Relaxed structures: LiTi8O13

Hydrostatic pressure was applied to LiTi8O13. The atoms and the lattice relaxed at each pressure.

LiTi8O13 (R-3), unstable to distortion according to a learned potential, relaxed in PBEsol (VASP):
{"group": "R-3", "cell": {"a": 7.673, "c": 13.883}, "sites": [["Li", "3b", 0, 0, 0.5], ["O", "3a", 0, 0, 0], ["O", "18f", 0.0354, 0.8149, 0.1716], ["O", "18f", 0.0712, 0.8336, 0.6594], ["Ti", "6c", 0, 0, 0.2713], ["Ti", "18f", 0.0316, 0.7959, 0.9192]]}

LiTi8O13 (R-3), at 2 GPa, relaxed in PBEsol (VASP):
{"group": "R-3", "cell": {"a": 7.64, "c": 13.844}, "sites": [["Li", "3b", 0, 0, 0.5], ["O", "3a", 0, 0, 0], ["O", "18f", 0.0368, 0.8149, 0.1716], ["O", "18f", 0.0699, 0.8326, 0.6594], ["Ti", "6c", 0, 0, 0.2712], ["Ti", "18f", 0.0321, 0.7961, 0.9191]]}

LiTi8O13 (R-3), at 4 GPa, relaxed in PBEsol (VASP):
{"group": "R-3", "cell": {"a": 7.609, "c": 13.807}, "sites": [["Li", "3b", 0, 0, 0.5], ["O", "3a", 0, 0, 0], ["O", "18f", 0.038, 0.8148, 0.1715], ["O", "18f", 0.0685, 0.8316, 0.6593], ["Ti", "6c", 0, 0, 0.2709], ["Ti", "18f", 0.0326, 0.7961, 0.919]]}

LiTi8O13 (R-3), at 8 GPa, relaxed in PBEsol (VASP):
{"group": "R-3", "cell": {"a": 7.549, "c": 13.738}, "sites": [["Li", "3b", 0, 0, 0.5], ["O", "3a", 0, 0, 0], ["O", "18f", 0.0403, 0.8147, 0.1713], ["O", "18f", 0.0658, 0.8296, 0.6593], ["Ti", "6c", 0, 0, 0.2703], ["Ti", "18f", 0.0336, 0.7963, 0.919]]}
